Relaxed structures: TiP2O6F2

In TiP2O6F2, every P atom was replaced by N, As or Sb. Each began in the structure of TiP2O6F2, and the atoms and the lattice relaxed within its symmetry.

TiP2O6F2 (P-3), relaxed in LDA (SIESTA):
{"group": "P-3", "cell": {"a": 4.959, "c": 6.156}, "sites": [["F", "2d", "1/3", "2/3", 0.4984], ["O", "6g", 0.0721, 0.3453, 0.1793], ["P", "2d", "1/3", "2/3", 0.2445], ["Ti", "1a", 0, 0, 0]]}

TiN2O6F2 (P-3), relaxed in rVV10 (our DFT code):
{"group": "P-3", "cell": {"a": 4.676, "c": 6.489}, "sites": [["F", "2d", "1/3", "2/3", 0.4614], ["N", "2d", "1/3", "2/3", 0.2228], ["O", "6g", 0.0713, 0.3766, 0.1744], ["Ti", "1a", 0, 0, 0]]}

TiN2O6F2 (P-3), relaxed in r2SCAN+D3(BJ) (our DFT code):
{"group": "P-3", "cell": {"a": 4.609, "c": 6.591}, "sites": [["F", "2d", "1/3", "2/3", 0.4437], ["N", "2d", "1/3", "2/3", 0.219], ["O", "6g", 0.0718, 0.3764, 0.1704], ["Ti", "1a", 0, 0, 0]]}

TiAs2O6F2 (P-3), relaxed in r2SCAN+D3(BJ) (our DFT code):
{"group": "P-3", "cell": {"a": 5.15, "c": 6.64}, "sites": [["As", "2d", "1/3", "2/3", 0.2321], ["F", "2d", "1/3", "2/3", 0.487], ["O", "6g", 0.0525, 0.33, 0.1697], ["Ti", "1a", 0, 0, 0]]}

TiSb2O6F2 (P-3), relaxed in rVV10 (our DFT code):
{"group": "P-3", "cell": {"a": 5.405, "c": 6.858}, "sites": [["F", "2d", "1/3", "2/3", 0.5061], ["O", "6g", 0.0162, 0.3057, 0.1653], ["Sb", "2d", "1/3", "2/3", 0.2273], ["Ti", "1a", 0, 0, 0]]}

TiSb2O6F2 (P-3), relaxed in r2SCAN+D3(BJ) (our DFT code):
{"group": "P-3", "cell": {"a": 5.326, "c": 6.847}, "sites": [["F", "2d", "1/3", "2/3", 0.4979], ["O", "6g", 0.0174, 0.3076, 0.163], ["Sb", "2d", "1/3", "2/3", 0.2244], ["Ti", "1a", 0, 0, 0]]}

TiSb2O6F2 (P-3), relaxed in LDA (SIESTA):
{"group": "P-3", "cell": {"a": 5.239, "c": 6.67}, "sites": [["F", "2d", "1/3", "2/3", 0.5108], ["O", "6g", 0.0049, 0.6984, 0.836], ["Sb", "2d", "1/3", "2/3", 0.2247], ["Ti", "1a", 0, 0, 0]]}

TiAs2O6F2 (P-3), held on the lattice of TiP2O6F2, relaxed in HSE06+D3 (VASP):
{"group": "P-3", "cell": {"a": 5.146, "c": 6.244}, "sites": [["As", "2d", "1/3", "2/3", 0.2432], ["F", "2d", "1/3", "2/3", 0.5141], ["O", "6g", 0.0551, 0.3286, 0.1782], ["Ti", "1a", 0, 0, 0]]}

TiAs2O6F2 (P-3), held on the lattice of TiP2O6F2, relaxed in rVV10 (our DFT code):
{"group": "P-3", "cell": {"a": 5.139, "c": 6.334}, "sites": [["As", "2d", "1/3", "2/3", 0.2433], ["F", "2d", "1/3", "2/3", 0.5159], ["O", "6g", 0.0389, 0.3272, 0.1787], ["Ti", "1a", 0, 0, 0]]}

TiAs2O6F2 (P-3), held on the lattice of TiP2O6F2, relaxed in r2SCAN+D3(BJ) (our DFT code):
{"group": "P-3", "cell": {"a": 5.071, "c": 6.342}, "sites": [["As", "2d", "1/3", "2/3", 0.2412], ["F", "2d", "1/3", "2/3", 0.5072], ["O", "6g", 0.0419, 0.3292, 0.1766], ["Ti", "1a", 0, 0, 0]]}
